Relaxed structures: Ta3Sn

A uniaxial stress strained Ta3Sn along [111]. Positive strain is tensile. The atoms and the rest of the lattice relaxed, so that the only stress is the imposed one.

Ta3Sn (Pm-3n), +1% uniaxial strain along [111], relaxed in r2SCAN (VASP):
{"group": "R-3c", "cell": {"a": 7.463, "c": 9.269}, "sites": [["Sn", "6b", 0, 0, 0], ["Ta", "18e", 0, 0.2477, 0.25]]}

Ta3Sn (Pm-3n), +1% uniaxial strain along [111], relaxed in PBEsol (GPAW):
{"group": "R-3c", "cell": {"a": 7.411, "c": 9.205}, "sites": [["Sn", "6b", 0, 0, 0], ["Ta", "18e", 0, 0.2477, 0.25]]}

Ta3Sn (Pm-3n), +2% uniaxial strain along [111], relaxed in r2SCAN (VASP):
{"group": "R-3c", "cell": {"a": 7.432, "c": 9.361}, "sites": [["Sn", "6b", 0, 0, 0], ["Ta", "18e", 0, 0.2451, 0.25]]}

Ta3Sn (Pm-3n), +2% uniaxial strain along [111], relaxed in PBEsol (GPAW):
{"group": "R-3c", "cell": {"a": 7.378, "c": 9.296}, "sites": [["Sn", "6b", 0, 0, 0], ["Ta", "18e", 0, 0.2444, 0.25]]}

Ta3Sn (Pm-3n), +3% uniaxial strain along [111], relaxed in r2SCAN (VASP):
{"group": "R-3c", "cell": {"a": 7.404, "c": 9.453}, "sites": [["Sn", "6b", 0, 0, 0], ["Ta", "18e", 0, 0.2429, 0.25]]}

Ta3Sn (Pm-3n), +3% uniaxial strain along [111], relaxed in PBEsol (GPAW):
{"group": "R-3c", "cell": {"a": 7.351, "c": 9.388}, "sites": [["Sn", "6b", 0, 0, 0], ["Ta", "18e", 0, 0.242, 0.25]]}

Ta3Sn (Pm-3n), +3% uniaxial strain along [111], relaxed in LDA (VASP):
{"group": "R-3c", "cell": {"a": 7.308, "c": 9.337}, "sites": [["Sn", "6b", 0, 0, 0], ["Ta", "18e", 0, 0.2415, 0.25]]}

Ta3Sn (Pm-3n), +3% uniaxial strain along [111], other dimensions held, relaxed in r2SCAN (VASP):
{"group": "R-3c", "cell": {"a": 7.494, "c": 9.453}, "sites": [["Sn", "6b", 0, 0, 0], ["Ta", "18e", 0, 0.2445, 0.25]]}

Ta3Sn (Pm-3n), +3% uniaxial strain along [111], other dimensions held, relaxed in PBEsol (GPAW):
{"group": "R-3c", "cell": {"a": 7.442, "c": 9.388}, "sites": [["Sn", "6b", 0, 0, 0], ["Ta", "18e", 0, 0.2436, 0.25]]}
